Relaxed structures from a DFT study of Ge (Fd-3m) with Al on 1.56% of the Ge sites (6.8×10²⁰ cm⁻³); periodic array of neutral dopants, at the undoped r2SCAN lattice

They can include metastable forms, forms that only their symmetry keeps from distorting, and reference structures, such as a clean host or a free molecule. Many lattices were held, and may come from another functional.

A doped cell (1 Al and 63 Ge atoms), relaxed in r2SCAN on the undoped crystal's lattice:
64
Lattice="11.353 0 0 0 11.353 0 0 0 11.353" pbc="T T T"
Ge 0.711 0.691 0.708
Ge 6.388 0.734 0.707
Ge 3.547 3.546 0.704
Ge 9.207 3.55 0.708
Ge 0.706 6.388 0.703
Ge 6.391 6.39 0.705
Ge 3.552 9.23 0.706
Ge 9.246 9.227 0.708
Ge 4.964 2.13 2.132
Ge 10.642 2.127 2.117
Ge 2.126 4.967 2.123
Ge 7.81 4.974 2.132
Ge 4.97 7.809 2.127
Ge 10.642 7.804 2.133
Ge 2.136 10.648 2.133
Ge 7.807 10.647 2.116
Ge 3.549 0.714 3.546
Ge 9.223 0.711 3.545
Ge 0.707 3.546 3.543
Ge 6.391 3.547 3.547
Ge 3.546 6.387 3.544
Ge 9.225 6.389 3.545
Ge 0.708 9.23 3.549
Ge 6.391 9.23 3.546
Ge 2.136 2.131 4.961
Ge 7.809 2.13 4.975
Ge 4.97 4.969 4.966
Ge 10.644 4.975 4.96
Ge 2.13 7.81 4.968
Ge 7.811 7.803 4.961
Ge 10.643 10.649 4.976
Ge 4.964 10.65 4.961
Ge 0.712 0.733 6.384
Ge 6.388 0.692 6.384
Ge 3.552 3.548 6.388
Ge 9.247 3.551 6.384
Ge 0.708 6.39 6.387
Ge 6.39 6.387 6.386
Ge 3.55 9.23 6.387
Ge 9.206 9.226 6.386
Ge 4.978 2.129 7.806
Ge 10.64 2.127 7.808
Ge 2.135 4.973 7.806
Ge 7.808 4.96 7.804
Ge 4.964 7.803 7.807
Ge 10.643 7.817 7.807
Ge 2.122 10.647 7.804
Ge 7.811 10.648 7.809
Ge 3.549 0.711 9.222
Al 9.226 0.711 9.223
Ge 0.711 3.548 9.203
Ge 6.389 3.551 9.242
Ge 3.549 6.388 9.222
Ge 9.224 6.388 9.221
Ge 0.712 9.227 9.242
Ge 6.388 9.225 9.204
Ge 2.121 2.128 10.639
Ge 7.812 2.129 10.637
Ge 4.964 4.974 10.64
Ge 10.643 4.96 10.639
Ge 2.137 7.804 10.639
Ge 7.81 7.817 10.64
Ge 4.98 10.649 10.64
Ge 10.643 10.65 10.638
